Relaxed structures: Ga2S2Te

In Ga2S2Te, every Ga atom was replaced by B, Ti, As or Sb. Each began in the structure of Ga2S2Te, and the atoms and the lattice relaxed within its symmetry.

Ti2S2Te (I41md), held on the lattice of Ga2S2Te, spin-polarized, relaxed in PBE (VASP):
{"group": "I4_1md", "cell": {"a": 7.228, "c": 10.34}, "sites": [["S", "8b", 0, 0.2618, 0.1372], ["Te", "4a", 0, 0, 0.4926], ["Ti", "8b", 0, 0.22, 0.9123]]}
